Computed properties of WMoSi (F-43m)

WMoSi was derived from WRuSi (F-43m; itself made from CoSi2 by substitution) by replacing Ru by Mo.

How was it computed?
Our DFT code relaxed the cell in PBEsol, with our DFT code's soft PAW datasets, plane waves to 420 eV, Gaussian smearing of 0.1 eV. A copy was also relaxed with the machine-learned potential PET-OMat-S, r2SCAN (our DFT code) and RPBE (VASP).

Computing times, on virtual CPUs of a shared Intel Xeon (Granite Rapids) server
Method | k-points | One run
PBEsol (our DFT code) | 12×12×12 | 15 s on 1 CPU
RPBE (VASP) | 12×12×12 | not given
r2SCAN (our DFT code) | 12×12×12 | 13 s on 1 CPU
PET-OMat-S | n/a | under 1 s on 1 CPU
One run is the wall time to compute the 3-atom cell from scratch, at fixed geometry with those k-points, plus any analysis of its bands, orbitals and charges, which differs between methods.

A machine-learned potential finds that this structure, once disturbed, distorts and gains at least 507 meV per atom. The density of states is a broadened average over interpolated bands, and can be 20% or more from the value at the Fermi level itself. PBEsol: This metal's shear constants change too much with the k-mesh or smearing to give. The Fermi velocity is from interpolated bands, which at times puts it 10 to 20% too low.

Where are the atoms?
The crystal is cubic (F-43m). Its primitive cell in POSCAR format:
WMoSi
1.0
0 2.9609 2.9609
2.9609 0 2.9609
2.9609 2.9609 0
Si Mo W
1 1 1
Direct
0.75 0.75 0.75
0 0 0
0.25 0.25 0.25

What is known of its stability?
At 0 K, PET-OMat-S finds almost no stiffness against one strain. In PBEsol it is unstable against its elements.

What does the calculation predict?
Property | Method and value
Formation energy (eV/atom) | PBEsol gives 0.536, PET-OMat-S gives 0.544
Volume per atom (Å³) | PBEsol gives 17.31, PET-OMat-S gives 17.83, r2SCAN gives 17.63, RPBE gives 18.10
Density of states at E_F (states/eV per atom) | PBEsol gives 0.73, r2SCAN gives 0.61, RPBE gives 0.73
Highest phonon at Γ (cm⁻¹) | PBEsol gives 270, PET-OMat-S gives 243, r2SCAN gives 263
Mean Fermi velocity (10⁵ m/s) | PBEsol gives 5.0, r2SCAN gives 5.8, RPBE gives 5.0

It has no band gap in PBEsol, and the states at the Fermi level are mainly W d and Mo d.